Relaxed structures: Ta8C5

One point defect at a time was put into Ta8C5: C vacancy (site 3 of 3); Ta vacancy (4-fold site); Ta vacancy (3-fold site). The perfect cell has 26 atoms. Its lattice was held, and the atoms relaxed.

Ta8C5 (R-3m), relaxed in r2SCAN (VASP):
{"group": "R-3m", "cell": {"a": 6.23, "c": 15.216}, "sites": [["C", "3a", 0, 0, 0], ["C", "3b", 0, 0, 0.5], ["C", "9d", 0, 0.5, 0.5], ["Ta", "6c", 0, 0, 0.2488], ["Ta", "18h", 0.0034, 0.5017, 0.7515]]}

A neutral C vacancy (site 3 of 3) in Ta8C5 (R-3m), 26-atom cell, relaxed in r2SCAN (VASP):
{"group": "R-3m", "cell": {"a": 6.23, "c": 30.432}, "sites": [["C", "3b", 0, 0, 0.5], ["C", "6c", 0, 0, 0.2519], ["C", "18h", 0.0012, 0.5006, 0.2502], ["Ta", "6c", 0, 0, 0.1236], ["Ta", "6c", 0, 0, 0.3746], ["Ta", "18h", 0.0021, 0.501, 0.6245], ["Ta", "18h", 0.0039, 0.502, 0.124]]}

A neutral C vacancy (site 3 of 3) in Ta8C5 (R-3m), 26-atom cell, relaxed in PBE (VASP):
{"group": "R-3m", "cell": {"a": 6.251, "c": 30.503}, "sites": [["C", "3b", 0, 0, 0.5], ["C", "6c", 0, 0, 0.2518], ["C", "18h", 0.0008, 0.5004, 0.2502], ["Ta", "6c", 0, 0, 0.1235], ["Ta", "6c", 0, 0, 0.3747], ["Ta", "18h", 0.0018, 0.5009, 0.6245], ["Ta", "18h", 0.0042, 0.5021, 0.1239]]}

A neutral Ta vacancy (4-fold site) in Ta8C5 (R-3m), 26-atom cell, relaxed in r2SCAN (VASP):
25
Lattice="-3.1148 5.3949 0 3.1148 5.3949 0 0 -3.5966 -10.144" pbc="T T T"
Ta -1.587 0.916 -8.855
Ta -0.018 -1.805 -8.842
Ta 1.554 0.918 -8.842
Ta -0.012 3.604 -8.845
C -0.025 0.015 -7.606
C -1.582 2.7 -7.604
C 1.54 2.707 -7.572
C -0.015 5.415 -7.604
Ta 0.003 7.191 -6.357
Ta -0.032 1.858 -6.342
Ta -1.614 4.529 -6.344
Ta 1.489 4.494 -6.342
C 0.015 3.588 -5.072
Ta -1.475 2.671 -3.763
Ta 0.064 5.337 -3.763
Ta -0.02 0.012 -3.746
C -1.543 4.488 -2.562
C 0.01 7.187 -2.614
C 0.001 1.756 -2.527
C 1.595 4.516 -2.527
Ta 0.058 3.563 -1.352
Ta -1.545 6.311 -1.353
Ta -0.008 8.972 -1.353
Ta 1.588 6.276 -1.222
C -3.097 5.384 -0.013

A neutral Ta vacancy (4-fold site) in Ta8C5 (R-3m), 26-atom cell, relaxed in PBE (VASP):
25
Lattice="-3.1256 5.4136 0 3.1256 5.4136 0 0 -3.6091 -10.1676" pbc="T T T"
Ta -0.015 -1.814 -8.86
Ta -1.592 0.919 -8.872
Ta 1.563 0.92 -8.86
Ta -0.009 3.614 -8.865
C -0.023 0.013 -7.622
C -1.583 2.709 -7.622
C 1.549 2.715 -7.593
C -0.012 5.43 -7.622
Ta -0.028 1.863 -6.359
Ta -1.611 4.539 -6.365
Ta 1.499 4.506 -6.359
Ta 0.004 7.216 -6.373
C 0.017 3.599 -5.079
Ta -0.021 0.012 -3.755
Ta -1.487 2.684 -3.771
Ta 0.057 5.359 -3.771
C -1.55 4.504 -2.565
C 0.005 7.216 -2.617
C 0.003 1.769 -2.538
C 1.595 4.527 -2.538
Ta 0.052 3.579 -1.352
Ta -1.556 6.331 -1.354
Ta -0.01 9.009 -1.354
Ta 1.59 6.3 -1.23
C -3.11 5.405 -0.012

A neutral Ta vacancy (3-fold site) in Ta8C5 (R-3m), 26-atom cell, relaxed in r2SCAN (VASP):
{"group": "R3m", "cell": {"a": 6.23, "c": 30.432}, "sites": [["C", "3a", 0, 0, 0.0005], ["C", "3a", 0, 0, 0.2481], ["C", "3a", 0, 0, 0.4993], ["C", "3a", 0, 0, 0.7515], ["C", "9b", 0.0028, 0.5014, 0.2503], ["C", "9b", 0.1693, 0.3385, 0.0832], ["Ta", "3a", 0, 0, 0.3726], ["Ta", "3a", 0, 0, 0.6256], ["Ta", "3a", 0, 0, 0.8746], ["Ta", "9b", 0.0035, 0.5018, 0.6247], ["Ta", "9b", 0.0107, 0.5053, 0.1224], ["Ta", "9b", 0.1706, 0.3412, 0.7105], ["Ta", "9b", 0.1708, 0.3416, 0.2101]]}

A neutral Ta vacancy (3-fold site) in Ta8C5 (R-3m), 26-atom cell, relaxed in PBE (VASP):
{"group": "R3m", "cell": {"a": 6.251, "c": 30.503}, "sites": [["C", "3a", 0, 0, 0.0005], ["C", "3a", 0, 0, 0.2483], ["C", "3a", 0, 0, 0.4993], ["C", "3a", 0, 0, 0.7514], ["C", "9b", 0.0028, 0.5014, 0.2503], ["C", "9b", 0.1689, 0.3377, 0.0833], ["Ta", "3a", 0, 0, 0.3727], ["Ta", "3a", 0, 0, 0.6254], ["Ta", "3a", 0, 0, 0.8748], ["Ta", "9b", 0.0038, 0.5019, 0.6245], ["Ta", "9b", 0.0105, 0.5052, 0.1225], ["Ta", "9b", 0.1707, 0.3414, 0.7105], ["Ta", "9b", 0.1707, 0.3414, 0.21]]}
